Relaxed structures: GaAl6NP6

In GaAl6NP6, one P atom in 18 (site 5 of 6) was replaced by C, Si or As. All runs used one cell of 42 atoms, in which the atoms and the lattice relaxed.

GaAl6NP6 (Cm), relaxed in SG4 (VASP):
{"group": "Cm", "cell": {"a": 16.117, "b": 3.746, "c": 9.168, "beta": 111.37}, "sites": [["Al", "2a", 0.0021, 0, 0.042], ["Al", "2a", 0.0643, 0.5, 0.724], ["Al", "2a", 0.1196, 0, 0.4052], ["Al", "2a", 0.2231, 0.5, 0.1511], ["Al", "2a", 0.3551, 0.5, 0.5635], ["Al", "2a", 0.4495, 0, 0.2727], ["Ga", "2a", 0.2833, 0, 0.8435], ["N", "2a", 0.0011, 0, 0.2506], ["P", "2a", 0.0724, 0.5, 0.9857], ["P", "2a", 0.1353, 0, 0.6733], ["P", "2a", 0.2045, 0.5, 0.3926], ["P", "2a", 0.2979, 0, 0.1068], ["P", "2a", 0.3644, 0.5, 0.8246], ["P", "2a", 0.4275, 0, 0.5144]]}

GaAl6NP6 (Cm), relaxed in r2SCAN+rVV10 (our DFT code):
{"group": "Cm", "cell": {"a": 16.213, "b": 3.755, "c": 9.193, "beta": 111.52}, "sites": [["Al", "2a", 0.002, 0, 0.0408], ["Al", "2a", 0.0656, 0.5, 0.7236], ["Al", "2a", 0.1205, 0, 0.4048], ["Al", "2a", 0.222, 0.5, 0.1495], ["Al", "2a", 0.3549, 0.5, 0.5639], ["Al", "2a", 0.4482, 0, 0.2742], ["Ga", "2a", 0.2835, 0, 0.8449], ["N", "2a", 0.0018, 0, 0.2501], ["P", "2a", 0.072, 0.5, 0.984], ["P", "2a", 0.136, 0, 0.6732], ["P", "2a", 0.2049, 0.5, 0.3916], ["P", "2a", 0.297, 0, 0.1075], ["P", "2a", 0.3635, 0.5, 0.8247], ["P", "2a", 0.428, 0, 0.5172]]}

GaAl6NP6 (Cm), relaxed in HSEsol (our DFT code):
{"group": "Cm", "cell": {"a": 16.15, "b": 3.739, "c": 9.163, "beta": 111.49}, "sites": [["Al", "2a", 0.002, 0, 0.0415], ["Al", "2a", 0.0652, 0.5, 0.7238], ["Al", "2a", 0.1201, 0, 0.4047], ["Al", "2a", 0.2223, 0.5, 0.1499], ["Al", "2a", 0.3549, 0.5, 0.5637], ["Al", "2a", 0.4487, 0, 0.2738], ["Ga", "2a", 0.2834, 0, 0.8445], ["N", "2a", 0.0017, 0, 0.2503], ["P", "2a", 0.0721, 0.5, 0.9847], ["P", "2a", 0.1358, 0, 0.6731], ["P", "2a", 0.2047, 0.5, 0.3915], ["P", "2a", 0.2974, 0, 0.1073], ["P", "2a", 0.3638, 0.5, 0.8247], ["P", "2a", 0.428, 0, 0.5165]]}

C substituting for P (site 5 of 6) in GaAl6NP6 (Cm), 1 in 18, relaxed in r2SCAN (our DFT code):
42
Lattice="-3.411 0 8.4859 8.1178 -5.5577 0.0067 8.1178 5.5577 0.0067" pbc="T T T"
P 6.868 -3.705 0.103
P 6.938 0.04 0.174
P 6.938 3.665 0.174
Ga 2.811 -2.098 1.329
Ga 10.929 0.245 1.336
Ga 3.004 1.853 1.348
P 9.745 -1.817 1.489
P 1.627 -0.036 1.482
C 9.73 1.853 1.465
Al 6.091 -3.705 2.333
Al 6.088 -0.03 2.355
Al 6.088 3.735 2.355
P 4.707 -1.875 2.745
P 12.825 0.023 2.752
P 4.781 1.853 2.845
Al 9.074 1.853 3.344
Al 8.988 -1.843 3.706
Al 0.87 -0.009 3.699
P 7.628 -3.705 4.091
P 7.667 0.045 4.062
P 7.667 3.66 4.062
Al 4.135 -1.872 5.049
Al 12.253 0.02 5.055
P 10.777 1.853 5.076
P 10.824 -1.845 5.201
P 2.706 -0.007 5.195
Al 4.147 1.853 5.168
Al 6.484 -3.705 6.166
Al 6.522 0.029 6.156
Al 6.522 3.676 6.156
N 5.541 -1.856 6.36
N 13.659 0.004 6.366
N 5.582 1.853 6.455
Al 9.714 1.853 7.156
Al 9.759 -1.849 7.281
Al 1.642 -0.003 7.275
P 0.241 -1.858 7.614
P 8.359 0.005 7.621
P 0.253 1.853 7.59
Al 4.819 -1.847 8.145
Al 12.937 -0.006 8.151
Al 5.054 1.853 8.384

C substituting for P (site 5 of 6) in GaAl6NP6 (Cm), 1 in 18, relaxed in PBEsol (our DFT code):
42
Lattice="-3.3828 0 8.4704 8.0757 -5.5588 0.0168 8.0757 5.5588 0.0168" pbc="T T T"
P 6.826 -3.706 0.094
P 6.905 0.048 0.172
P 6.905 3.658 0.172
Ga 2.794 -2.099 1.342
Ga 10.87 0.246 1.359
Ga 2.989 1.853 1.365
P 9.695 -1.815 1.494
P 1.62 -0.038 1.477
C 9.689 1.853 1.473
Al 6.071 -3.706 2.332
Al 6.069 -0.031 2.359
Al 6.069 3.737 2.359
P 4.686 -1.875 2.743
P 12.762 0.022 2.76
P 4.766 1.853 2.855
Al 9.03 1.853 3.346
Al 8.947 -1.843 3.715
Al 0.871 -0.01 3.698
P 7.594 -3.706 4.105
P 7.638 0.051 4.08
P 7.638 3.655 4.08
Al 4.125 -1.875 5.047
Al 12.201 0.022 5.064
P 10.731 1.853 5.069
P 10.784 -1.845 5.202
P 2.708 -0.008 5.185
Al 4.137 1.853 5.176
Al 6.441 -3.706 6.173
Al 6.478 0.022 6.163
Al 6.478 3.684 6.163
N 5.531 -1.855 6.354
N 13.607 0.002 6.371
N 5.571 1.853 6.456
Al 9.652 1.853 7.145
Al 9.707 -1.85 7.28
Al 1.631 -0.003 7.264
P 0.239 -1.854 7.61
P 8.315 0.001 7.627
P 0.249 1.853 7.584
Al 4.803 -1.846 8.135
Al 12.878 -0.007 8.152
Al 5.054 1.853 8.376

C substituting for P (site 5 of 6) in GaAl6NP6 (Cm), 1 in 18, relaxed in SG4 (VASP):
42
Lattice="-3.3868 0 8.4542 8.0667 -5.5222 0.0094 8.0667 5.5222 0.0094" pbc="T T T"
P 6.814 -3.681 0.079
P 6.899 0.052 0.161
P 6.899 3.629 0.161
Ga 2.786 -2.084 1.341
Ga 10.853 0.243 1.351
Ga 2.991 1.841 1.364
P 9.673 -1.807 1.485
P 1.607 -0.033 1.475
C 9.669 1.841 1.463
Al 6.074 -3.681 2.314
Al 6.076 -0.033 2.345
Al 6.076 3.714 2.345
P 4.681 -1.862 2.732
P 12.748 0.021 2.741
P 4.766 1.841 2.849
Al 9.01 1.841 3.324
Al 8.928 -1.831 3.696
Al 0.861 -0.01 3.686
P 7.573 -3.681 4.099
P 7.623 0.053 4.079
P 7.623 3.628 4.079
Al 4.127 -1.864 5.027
Al 12.194 0.023 5.036
P 10.708 1.841 5.04
P 10.765 -1.831 5.174
P 2.698 -0.009 5.165
Al 4.138 1.841 5.16
Al 6.456 0.018 6.15
Al 6.456 3.663 6.15
Al 6.421 -3.681 6.159
N 5.524 -1.84 6.334
N 13.591 -0.001 6.343
N 5.563 1.841 6.439
Al 9.631 1.841 7.108
Al 9.694 -1.837 7.247
Al 1.627 -0.004 7.238
P 0.224 -1.84 7.6
P 8.291 -0.001 7.61
P 0.237 1.841 7.57
Al 4.792 -1.833 8.107
Al 12.859 -0.007 8.117
Al 5.05 1.841 8.348

C substituting for P (site 5 of 6) in GaAl6NP6 (Cm), 1 in 18, relaxed in r2SCAN+rVV10 (our DFT code):
42
Lattice="-3.4058 0 8.4728 8.1041 -5.5436 0.0062 8.1041 5.5436 0.0062" pbc="T T T"
P 6.855 -3.696 0.098
P 6.927 0.042 0.171
P 6.927 3.654 0.171
Ga 2.806 -2.092 1.33
Ga 10.91 0.245 1.336
Ga 3 1.848 1.349
P 9.727 -1.813 1.486
P 1.623 -0.035 1.48
C 9.712 1.848 1.463
Al 6.084 -3.696 2.325
Al 6.081 -0.03 2.349
Al 6.081 3.726 2.349
P 4.699 -1.87 2.739
P 12.803 0.022 2.746
P 4.775 1.848 2.843
Al 9.057 1.848 3.337
Al 8.972 -1.838 3.699
Al 0.868 -0.009 3.693
P 7.613 -3.696 4.087
P 7.654 0.046 4.06
P 7.654 3.65 4.06
Al 4.131 -1.868 5.038
Al 12.235 0.02 5.045
P 10.757 1.848 5.064
P 10.806 -1.84 5.191
P 2.702 -0.007 5.184
Al 4.143 1.848 5.161
Al 6.506 0.026 6.148
Al 6.506 3.669 6.148
Al 6.47 -3.696 6.157
N 5.535 -1.85 6.348
N 13.639 0.002 6.355
N 5.574 1.848 6.445
Al 9.693 1.848 7.14
Al 9.741 -1.844 7.268
Al 1.637 -0.004 7.262
P 0.237 -1.852 7.605
P 8.341 0.004 7.612
P 0.249 1.848 7.58
Al 4.812 -1.842 8.131
Al 12.916 -0.006 8.137
Al 5.049 1.848 8.369

C substituting for P (site 5 of 6) in GaAl6NP6 (Cm), 1 in 18, relaxed in HSE06 (our DFT code):
42
Lattice="-3.4044 0 8.4845 8.1012 -5.5587 0.0064 8.1012 5.5587 0.0064" pbc="T T T"
P 6.848 -3.706 0.095
P 6.92 0.043 0.17
P 6.92 3.663 0.17
Ga 2.807 -2.101 1.328
Ga 10.908 0.248 1.335
Ga 3.003 1.853 1.348
P 9.72 -1.818 1.488
P 1.619 -0.035 1.482
C 9.708 1.853 1.467
Al 6.084 -3.706 2.326
Al 6.082 -0.031 2.352
Al 6.082 3.737 2.352
P 4.7 -1.875 2.75
P 12.801 0.022 2.756
P 4.777 1.853 2.855
Al 9.06 1.853 3.343
Al 8.975 -1.843 3.707
Al 0.873 -0.01 3.701
P 7.61 -3.706 4.09
P 7.652 0.046 4.065
P 7.652 3.659 4.065
Al 4.125 -1.873 5.052
Al 12.226 0.021 5.059
P 10.759 1.853 5.071
P 10.808 -1.846 5.2
P 2.706 -0.007 5.194
Al 4.137 1.853 5.177
Al 6.463 -3.706 6.166
Al 6.501 0.027 6.159
Al 6.501 3.679 6.159
N 5.532 -1.856 6.358
N 13.633 0.003 6.365
N 5.572 1.853 6.457
Al 9.682 1.853 7.142
Al 9.731 -1.849 7.274
Al 1.629 -0.004 7.267
P 0.239 -1.857 7.611
P 8.34 0.004 7.617
P 0.25 1.853 7.585
Al 4.808 -1.847 8.137
Al 12.91 -0.006 8.144
Al 5.052 1.853 8.38

Si substituting for P (site 5 of 6) in GaAl6NP6 (Cm), 1 in 18, relaxed in r2SCAN (our DFT code):
42
Lattice="-3.4455 0 8.5975 8.2091 -5.5819 0.0105 8.2091 5.5819 0.0105" pbc="T T T"
P 6.933 -0.006 0.131
P 6.933 3.727 0.131
P 6.978 -3.721 0.181
Ga 3.107 -1.899 1.33
Ga 11.316 0.038 1.34
Ga 3.04 1.861 1.316
P 9.848 -1.824 1.519
P 1.639 -0.037 1.508
Si 9.764 1.861 1.518
Al 6.205 -3.721 2.413
Al 6.207 0.012 2.384
Al 6.207 3.709 2.384
P 4.879 -1.85 2.84
P 4.842 1.861 2.8
P 13.088 -0.01 2.851
Al 9.092 -1.843 3.765
Al 0.883 -0.017 3.754
Al 9.083 1.861 3.818
P 7.746 -3.721 4.174
P 7.706 -0.002 4.187
P 7.706 3.724 4.187
Al 4.179 -1.861 5.135
Al 12.388 0.001 5.145
Al 4.169 1.861 5.092
P 10.947 -1.859 5.24
P 2.738 -0.002 5.23
P 10.962 1.861 5.281
Al 6.556 -3.721 6.251
Al 6.548 0.007 6.253
Al 6.548 3.714 6.253
N 5.569 1.861 6.411
N 5.584 -1.863 6.468
N 13.793 0.003 6.479
Al 9.84 -1.853 7.31
Al 1.631 -0.008 7.299
Al 9.874 1.861 7.346
P 0.252 -1.867 7.663
P 8.461 0.007 7.674
P 0.243 1.861 7.667
Al 4.839 1.861 8.202
Al 4.864 -1.852 8.259
Al 13.073 -0.009 8.27

Si substituting for P (site 5 of 6) in GaAl6NP6 (Cm), 1 in 18, relaxed in PBEsol (our DFT code):
42
Lattice="-3.4337 0 8.5916 8.1854 -5.5682 0.0122 8.1854 5.5682 0.0122" pbc="T T T"
P 6.909 -0.006 0.12
P 6.909 3.718 0.12
P 6.958 -3.712 0.178
Ga 3.098 -1.9 1.342
Ga 3.025 1.856 1.324
Ga 11.283 0.044 1.354
P 9.814 -1.813 1.519
P 1.629 -0.043 1.507
Si 9.719 1.856 1.519
Al 6.205 -3.712 2.414
Al 6.21 0.016 2.379
Al 6.21 3.696 2.379
P 4.875 -1.843 2.84
P 4.833 1.856 2.794
P 13.061 -0.013 2.853
Al 9.066 -1.837 3.763
Al 0.881 -0.019 3.751
Al 9.059 1.856 3.824
P 7.727 -3.712 4.19
P 7.683 -0.001 4.202
P 7.683 3.713 4.202
Al 4.179 -1.855 5.129
Al 12.364 -0.001 5.142
Al 4.167 1.856 5.082
P 10.922 -1.855 5.233
P 2.737 -0.001 5.221
P 10.939 1.856 5.277
Al 6.523 -3.712 6.256
Al 6.513 0.007 6.259
Al 6.513 3.705 6.259
N 5.563 1.856 6.402
N 5.579 -1.859 6.464
N 13.765 0.003 6.476
Al 9.8 -1.847 7.296
Al 1.615 -0.009 7.284
Al 9.84 1.856 7.339
P 0.238 -1.865 7.666
P 8.423 0.009 7.678
P 0.23 1.856 7.668
Al 4.825 1.856 8.185
Al 4.856 -1.847 8.251
Al 13.042 -0.009 8.263

Si substituting for P (site 5 of 6) in GaAl6NP6 (Cm), 1 in 18, relaxed in SG4 (VASP):
42
Lattice="-3.416 0 8.5703 8.151 -5.5463 0.0154 8.151 5.5463 0.0154" pbc="T T T"
P 6.875 -0.007 0.113
P 6.875 3.704 0.113
P 6.929 -3.698 0.176
Ga 3.09 -1.899 1.348
Ga 3.009 1.849 1.328
Ga 11.241 0.05 1.363
P 9.767 -1.8 1.519
P 1.616 -0.049 1.504
Si 9.663 1.849 1.519
Al 6.194 -3.698 2.413
Al 6.2 0.019 2.373
Al 6.2 3.679 2.373
P 4.865 -1.834 2.837
P 4.818 1.849 2.787
P 13.016 -0.015 2.853
Al 0.878 -0.022 3.742
Al 9.029 -1.827 3.758
Al 9.022 1.849 3.825
P 7.699 -3.698 4.198
P 7.65 -0.001 4.209
P 7.65 3.699 4.209
Al 4.173 -1.847 5.119
Al 12.324 -0.002 5.134
Al 4.159 1.849 5.067
P 10.882 -1.847 5.22
P 2.731 -0.001 5.204
P 10.902 1.849 5.265
Al 6.486 -3.698 6.249
Al 6.475 0.007 6.255
Al 6.475 3.691 6.255
N 5.545 1.849 6.386
N 5.564 -1.851 6.45
N 13.715 0.003 6.466
Al 9.753 -1.839 7.275
Al 1.602 -0.01 7.259
Al 9.799 1.849 7.321
P 0.231 -1.86 7.65
P 8.382 0.011 7.666
P 0.223 1.849 7.653
Al 4.842 -1.839 8.229
Al 12.993 -0.01 8.245
Al 4.803 1.849 8.158

Si substituting for P (site 5 of 6) in GaAl6NP6 (Cm), 1 in 18, relaxed in r2SCAN+rVV10 (our DFT code):
42
Lattice="-3.4373 0 8.5847 8.1921 -5.5701 0.0115 8.1921 5.5701 0.0115" pbc="T T T"
P 6.917 -0.006 0.129
P 6.917 3.719 0.129
P 6.963 -3.713 0.18
Ga 3.101 -1.896 1.332
Ga 11.293 0.039 1.343
Ga 3.033 1.857 1.317
P 9.826 -1.819 1.518
P 1.634 -0.038 1.507
Si 9.742 1.857 1.518
Al 6.197 -3.713 2.41
Al 6.199 0.013 2.379
Al 6.199 3.701 2.379
P 4.871 -1.846 2.836
P 13.063 -0.011 2.848
P 4.833 1.857 2.795
Al 0.882 -0.018 3.749
Al 9.074 -1.839 3.761
Al 9.066 1.857 3.816
P 7.73 -3.713 4.173
P 7.69 -0.002 4.186
P 7.69 3.716 4.186
Al 4.174 -1.857 5.126
Al 12.366 0 5.138
Al 4.163 1.857 5.083
P 10.927 -1.855 5.232
P 2.735 -0.002 5.221
P 10.942 1.857 5.274
Al 6.54 -3.713 6.245
Al 6.531 0.007 6.247
Al 6.531 3.706 6.247
N 5.56 1.857 6.401
N 5.576 -1.859 6.459
N 13.768 0.003 6.47
Al 9.817 -1.849 7.298
Al 1.625 -0.008 7.286
Al 9.852 1.857 7.336
P 0.249 -1.864 7.654
P 8.441 0.007 7.666
P 0.24 1.857 7.658
Al 4.857 -1.848 8.247
Al 4.83 1.857 8.189
Al 13.049 -0.009 8.259

Si substituting for P (site 5 of 6) in GaAl6NP6 (Cm), 1 in 18, relaxed in HSE06 (our DFT code):
42
Lattice="-3.4365 0 8.5958 8.1942 -5.5837 0.0132 8.1942 5.5837 0.0132" pbc="T T T"
P 6.916 -0.006 0.128
P 6.916 3.728 0.128
P 6.965 -3.722 0.179
Ga 3.107 -1.894 1.336
Ga 11.301 0.032 1.349
Ga 3.029 1.861 1.32
P 9.822 -1.821 1.522
P 1.628 -0.041 1.509
Si 9.734 1.861 1.52
Al 6.205 -3.722 2.414
Al 6.203 0.016 2.384
Al 6.203 3.707 2.384
P 4.88 -1.852 2.847
P 4.837 1.861 2.803
P 13.074 -0.01 2.86
Al 9.077 -1.843 3.768
Al 0.882 -0.018 3.755
Al 9.07 1.861 3.823
P 7.735 -3.722 4.18
P 7.693 -0.002 4.192
P 7.693 3.724 4.192
Al 4.178 -1.861 5.14
Al 4.166 1.861 5.094
P 10.932 -1.86 5.242
P 2.738 -0.002 5.229
Al 12.372 0 5.153
P 10.949 1.861 5.284
Al 6.541 -3.722 6.254
Al 6.532 0.007 6.258
Al 6.532 3.715 6.258
N 5.562 1.861 6.411
N 5.579 -1.863 6.47
N 13.773 0.001 6.483
Al 9.818 -1.854 7.307
Al 1.624 -0.007 7.294
Al 9.856 1.861 7.346
P 0.253 -1.87 7.661
P 8.447 0.009 7.674
P 0.241 1.861 7.664
Al 4.83 1.861 8.195
Al 4.858 -1.851 8.257
Al 13.052 -0.01 8.27

As substituting for P (site 5 of 6) in GaAl6NP6 (Cm), 1 in 18, relaxed in r2SCAN (our DFT code):
42
Lattice="-3.4019 0 8.5748 8.1341 -5.6546 0.0221 8.1341 5.6546 0.0221" pbc="T T T"
P 6.895 -0.007 0.149
P 6.895 3.777 0.149
P 6.912 -3.77 0.168
Ga 3.028 -1.843 1.334
Ga 2.993 1.885 1.328
Ga 11.162 -0.042 1.356
P 9.76 -1.893 1.53
P 1.626 0.008 1.508
As 9.745 1.885 1.537
Al 6.128 -3.77 2.397
Al 6.132 0.006 2.392
Al 6.132 3.764 2.392
P 4.826 -1.878 2.826
P 12.96 -0.006 2.848
P 4.811 1.885 2.805
Al 0.878 -0.001 3.744
Al 9.012 -1.884 3.766
Al 8.997 1.885 3.835
P 7.667 -3.77 4.166
P 7.658 -0.006 4.174
P 7.658 3.776 4.174
Al 4.148 -1.883 5.124
Al 12.282 -0.002 5.146
Al 4.147 1.885 5.099
P 10.866 -1.886 5.246
P 2.731 0.002 5.224
P 10.872 1.885 5.276
Al 6.512 -3.77 6.248
Al 6.505 -0.005 6.25
Al 6.505 3.775 6.25
N 5.539 1.885 6.434
N 5.547 -1.886 6.457
N 13.681 0.001 6.479
Al 9.762 -1.883 7.315
Al 1.628 -0.002 7.293
Al 9.77 1.885 7.345
P 0.271 -1.882 7.653
P 8.405 -0.003 7.675
P 0.269 1.885 7.655
Al 4.835 -1.885 8.25
Al 4.792 1.885 8.206
Al 12.969 0 8.272

As substituting for P (site 5 of 6) in GaAl6NP6 (Cm), 1 in 18, relaxed in PBEsol (our DFT code):
42
Lattice="-3.3881 0 8.5652 8.1059 -5.6466 0.024 8.1059 5.6466 0.024" pbc="T T T"
P 6.87 -0.009 0.14
P 6.87 3.773 0.14
P 6.889 -3.764 0.165
Ga 3.018 -1.84 1.342
Ga 2.981 1.882 1.336
Ga 11.124 -0.042 1.366
P 9.72 -1.889 1.53
P 1.614 0.007 1.506
As 9.701 1.882 1.539
Al 6.119 -3.764 2.396
Al 6.128 0.007 2.386
Al 6.128 3.758 2.386
P 4.817 -1.874 2.824
P 12.923 -0.008 2.848
P 4.802 1.882 2.799
Al 0.874 -0.001 3.741
Al 8.979 -1.882 3.765
Al 8.964 1.882 3.842
P 7.64 -3.764 4.178
P 7.63 -0.007 4.187
P 7.63 3.772 4.187
Al 4.145 -1.879 5.117
Al 12.25 -0.003 5.141
Al 4.144 1.882 5.089
P 10.836 -1.884 5.237
P 2.73 0.002 5.213
P 10.845 1.882 5.271
Al 6.473 -3.764 6.25
Al 6.465 -0.004 6.254
Al 6.465 3.769 6.254
N 5.541 -1.884 6.449
N 5.533 1.882 6.424
N 13.647 0.002 6.473
Al 9.718 -1.88 7.3
Al 1.612 -0.002 7.276
Al 9.73 1.882 7.335
P 0.259 -1.88 7.65
P 8.365 -0.002 7.674
P 0.258 1.882 7.653
Al 4.824 -1.883 8.237
Al 4.776 1.882 8.189
Al 12.93 0.001 8.261

As substituting for P (site 5 of 6) in GaAl6NP6 (Cm), 1 in 18, relaxed in SG4 (VASP):
42
Lattice="-3.3678 0 8.5446 8.0674 -5.6312 0.0279 8.0674 5.6312 0.0279" pbc="T T T"
P 6.835 -0.01 0.135
P 6.835 3.764 0.135
P 6.856 -3.754 0.163
Ga 3.006 -1.833 1.347
Ga 2.966 1.877 1.34
Ga 11.074 -0.044 1.375
P 9.666 -1.884 1.532
P 1.599 0.007 1.505
As 9.646 1.877 1.541
Al 6.105 -3.754 2.393
Al 6.114 0.007 2.382
Al 6.114 3.747 2.382
P 4.804 -1.868 2.82
P 12.872 -0.009 2.848
P 4.787 1.877 2.793
Al 0.869 -0.001 3.735
Al 8.937 -1.876 3.763
Al 8.921 1.877 3.844
P 7.606 -3.754 4.186
P 7.594 -0.008 4.194
P 7.594 3.762 4.194
Al 4.136 -1.874 5.106
Al 12.204 -0.003 5.134
Al 4.136 1.877 5.076
P 10.793 -1.88 5.225
P 2.726 0.002 5.197
P 10.803 1.877 5.261
Al 6.431 -3.754 6.246
Al 6.423 -0.004 6.25
Al 6.423 3.758 6.25
N 5.523 -1.879 6.436
N 5.514 1.877 6.41
N 13.59 0.002 6.464
Al 9.669 -1.875 7.28
Al 1.601 -0.002 7.252
Al 9.683 1.877 7.319
P 0.254 -1.876 7.634
P 0.252 1.877 7.638
P 8.321 -0.001 7.662
Al 4.807 -1.878 8.216
Al 12.874 0.001 8.244
Al 4.755 1.877 8.166

As substituting for P (site 5 of 6) in GaAl6NP6 (Cm), 1 in 18, relaxed in r2SCAN+rVV10 (our DFT code):
42
Lattice="-3.3937 0 8.5602 8.1161 -5.6431 0.0227 8.1161 5.6431 0.0227" pbc="T T T"
P 6.88 -0.007 0.147
P 6.88 3.77 0.147
P 6.897 -3.762 0.168
Ga 3.021 -1.839 1.334
Ga 2.986 1.881 1.329
Ga 11.138 -0.042 1.357
P 9.737 -1.889 1.528
P 1.621 0.008 1.506
As 9.721 1.881 1.536
Al 6.117 -3.762 2.393
Al 6.123 0.006 2.386
Al 6.123 3.756 2.386
P 4.816 -1.874 2.821
P 12.932 -0.007 2.844
P 4.802 1.881 2.799
Al 0.876 -0.001 3.738
Al 8.992 -1.88 3.761
Al 8.977 1.881 3.831
P 7.65 -3.762 4.163
P 7.64 -0.007 4.171
P 7.64 3.769 4.171
Al 4.142 -1.879 5.115
Al 12.258 -0.002 5.138
Al 4.141 1.881 5.09
P 10.843 -1.883 5.236
P 2.727 0.002 5.214
P 10.851 1.881 5.267
Al 6.494 -3.762 6.24
Al 6.487 -0.005 6.242
Al 6.487 3.767 6.242
N 5.539 -1.882 6.446
N 5.531 1.881 6.423
N 13.655 0.001 6.468
Al 9.738 -1.879 7.302
Al 1.622 -0.002 7.279
Al 9.747 1.881 7.333
P 0.267 -1.879 7.641
P 0.266 1.881 7.644
P 8.383 -0.002 7.664
Al 4.827 -1.882 8.235
Al 4.784 1.881 8.191
Al 12.943 0 8.258

As substituting for P (site 5 of 6) in GaAl6NP6 (Cm), 1 in 18, relaxed in HSE06 (our DFT code):
42
Lattice="-3.4007 0 8.571 8.1322 -5.6483 0.0225 8.1322 5.6483 0.0225" pbc="T T T"
P 6.891 -0.008 0.145
P 6.891 3.773 0.145
P 6.908 -3.766 0.167
Ga 3.03 -1.84 1.336
Ga 2.993 1.883 1.331
Ga 11.162 -0.042 1.359
P 9.752 -1.89 1.529
P 1.62 0.008 1.507
As 9.737 1.883 1.536
Al 6.131 -3.766 2.398
Al 6.139 0.006 2.39
Al 6.139 3.759 2.39
P 4.83 -1.875 2.83
P 4.816 1.883 2.807
P 12.963 -0.008 2.852
Al 0.877 -0.001 3.743
Al 9.01 -1.882 3.766
Al 8.994 1.883 3.838
P 7.665 -3.766 4.167
P 7.655 -0.007 4.176
P 7.655 3.772 4.176
Al 4.151 -1.88 5.125
Al 12.284 -0.003 5.148
Al 4.15 1.883 5.099
P 10.866 -1.885 5.243
P 2.733 0.002 5.221
P 10.874 1.883 5.275
Al 6.504 -3.766 6.247
Al 6.497 -0.005 6.25
Al 6.497 3.771 6.25
N 5.54 1.883 6.431
N 5.548 -1.884 6.455
N 13.68 0.001 6.477
Al 9.757 -1.881 7.308
Al 1.624 -0.002 7.285
Al 9.766 1.883 7.34
P 0.267 -1.88 7.646
P 0.266 1.883 7.649
P 8.4 -0.003 7.668
Al 4.833 -1.883 8.243
Al 4.789 1.883 8.197
Al 12.965 0.001 8.265

As substituting for P (site 5 of 6) in GaAl6NP6 (Cm), 1 in 18, relaxed in HSEsol (our DFT code):
42
Lattice="-3.3795 0 8.5338 8.0846 -5.6189 0.0236 8.0846 5.6189 0.0236" pbc="T T T"
P 6.852 -0.008 0.142
P 6.852 3.754 0.142
P 6.869 -3.746 0.161
Ga 3.011 -1.831 1.334
Ga 2.975 1.873 1.329
Ga 11.096 -0.042 1.358
P 9.696 -1.881 1.525
P 1.611 0.008 1.501
As 9.681 1.873 1.531
Al 6.103 -3.746 2.384
Al 6.108 0.006 2.378
Al 6.108 3.74 2.378
P 4.802 -1.866 2.814
P 12.886 -0.007 2.838
P 4.787 1.873 2.792
Al 0.873 -0.001 3.729
Al 8.958 -1.872 3.753
Al 8.943 1.873 3.822
P 7.62 -3.746 4.159
P 7.61 -0.007 4.165
P 7.61 3.753 4.165
Al 4.132 -1.871 5.101
Al 12.217 -0.002 5.125
Al 4.131 1.873 5.076
P 10.805 -1.875 5.222
P 2.721 0.002 5.198
P 10.812 1.873 5.253
Al 6.459 -3.746 6.225
Al 6.452 -0.004 6.227
Al 6.452 3.75 6.227
N 5.521 -1.874 6.425
N 13.605 0.001 6.449
N 5.512 1.873 6.403
Al 9.696 -1.871 7.277
Al 1.611 -0.002 7.253
Al 9.705 1.873 7.309
P 0.26 -1.871 7.62
P 8.344 -0.002 7.643
P 0.258 1.873 7.622
Al 4.811 -1.873 8.205
Al 12.896 0 8.229
Al 4.767 1.873 8.161
